Relaxed structures: Ge2MoCrTe6

A uniaxial stress strained a sheet of Ge2MoCrTe6 in its plane, at right angles to a shortest lattice vector. Positive strain is tensile. The atoms and the rest of the lattice relaxed, so that the only stress is the imposed one.

A sheet of Ge2MoCrTe6, spin-polarized, relaxed in PBE (GPAW):
10
Lattice="0 6.9608 0 -6.0282 -3.4804 0 0 0 16.4002" pbc="T T F"
Te -3.782 2.224 6.459
Te -0.035 2.573 6.459
Te -2.211 5.644 6.459
Ge 0 0 6.99
Mo -4.019 0 8.199
Cr -2.009 3.48 8.199
Ge 0 0 9.408
Te -2.211 1.317 9.939
Te -0.035 4.387 9.939
Te -3.782 4.737 9.939

A sheet of Ge2MoCrTe6, +0.5% uniaxial strain in its plane, at right angles to a shortest lattice vector, spin-polarized, relaxed in PBE (GPAW):
10
Lattice="0 6.9525 0 -6.0586 -3.4763 0 0 0 16.4002" pbc="T T F"
Te -3.805 2.226 6.462
Te -0.035 2.575 6.464
Te -2.219 5.643 6.463
Ge -6.058 -3.475 6.99
Mo -4.039 0 8.199
Cr -2.021 3.476 8.199
Ge -6.058 3.475 9.408
Te -2.219 1.31 9.934
Te -0.035 4.377 9.934
Te -3.805 4.727 9.936

A sheet of Ge2MoCrTe6, +1% uniaxial strain in its plane, at right angles to a shortest lattice vector, spin-polarized, relaxed in PBE (GPAW):
10
Lattice="0 6.9443 0 -6.0888 -3.4722 0 0 0 16.4002" pbc="T T F"
Te -3.828 2.227 6.465
Te -0.034 2.577 6.468
Te -2.227 5.642 6.468
Ge -6.088 -3.469 6.99
Mo -4.058 0 8.199
Cr -2.032 3.472 8.199
Ge -6.088 3.469 9.408
Te -2.227 1.303 9.93
Te -0.034 4.367 9.929
Te -3.828 4.717 9.933

A sheet of Ge2MoCrTe6, +2% uniaxial strain in its plane, at right angles to a shortest lattice vector, spin-polarized, relaxed in PBE (GPAW):
10
Lattice="0 6.9278 0 -6.149 -3.4639 0 0 0 16.4002" pbc="T T F"
Te -3.874 2.23 6.471
Te -0.034 2.581 6.477
Te -2.243 5.638 6.476
Ge -6.147 -3.458 6.99
Mo -4.097 0 8.199
Cr -2.054 3.464 8.199
Ge -6.147 3.458 9.408
Te -2.243 1.29 9.922
Te -0.034 4.347 9.92
Te -3.874 4.697 9.927

A sheet of Ge2MoCrTe6, +2% uniaxial strain in its plane, at right angles to a shortest lattice vector, other dimensions held, spin-polarized, relaxed in PBE (GPAW):
10
Lattice="0 6.9611 0 -6.149 -3.4805 0 0 0 16.4002" pbc="T T F"
Te -3.875 2.239 6.477
Te -0.033 2.585 6.482
Te -2.242 5.664 6.481
Ge -6.147 -3.476 6.99
Mo -4.098 0 8.199
Cr -2.053 3.481 8.199
Ge -6.147 3.476 9.408
Te -2.242 1.297 9.917
Te -0.033 4.376 9.916
Te -3.875 4.722 9.921
